BaAgAlGa2 (Imm2)

BaAgAlGa2 was modelled from BaAgInGa2 (Imm2) by replacing In by Al.

Method
The geometry is from r2SCAN (VASP, 520 eV cutoff) under symmetry constraints. Values from PBEsol (VASP) and the machine-learned potential SevenNet-l3i5 follow a separate relaxation.

Computing times, on virtual CPUs of a shared AMD EPYC server
Method | k-points | One run
r2SCAN (VASP) | 9×9×9 | not given
r2SCAN (GPAW) | 9×9×9 | 4.9 min on 6 CPUs
PBEsol (VASP) | 9×9×9 | not given
rMS-RPBEl (VASP) | 9×9×9 | not given
SevenNet-l3i5 | n/a | under 1 s on 1 CPU
One run is the wall time to compute the 5-atom cell from scratch, at fixed geometry with those k-points, plus any analysis of its bands, orbitals and charges, which differs between methods.

The density of states is a broadened average over interpolated bands, and can be 20% or more from the value at the Fermi level itself.

Properties
Method | Formation energy (eV/atom) | Volume per atom (Å³) | Bulk modulus (GPa) | Density of states at E_F (states/eV per atom)
r2SCAN | −0.378 | 22.93 | n/a | 0.38
PBEsol | −0.374 | 22.22 | n/a | 0.42
SevenNet-l3i5 | −0.381 | 23.43 | 50 | n/a

It has no band gap in r2SCAN.

Stability
At 0 K, SevenNet-l3i5 finds no imaginary vibration in a supercell of 40 atoms.

Structure
Orthorhombic, Imm2 (No. 44), with a = 4.438 Å, b = 4.469 Å, c = 11.563 Å
Ga 2a (0, 0, 0.6151), 2b (0, 1/2, 0.2471)
Ag 2a (0, 0, 0.3745)
Al 2b (1/2, 0, 0.2467)
Ba 2a (0, 0, 0.0001)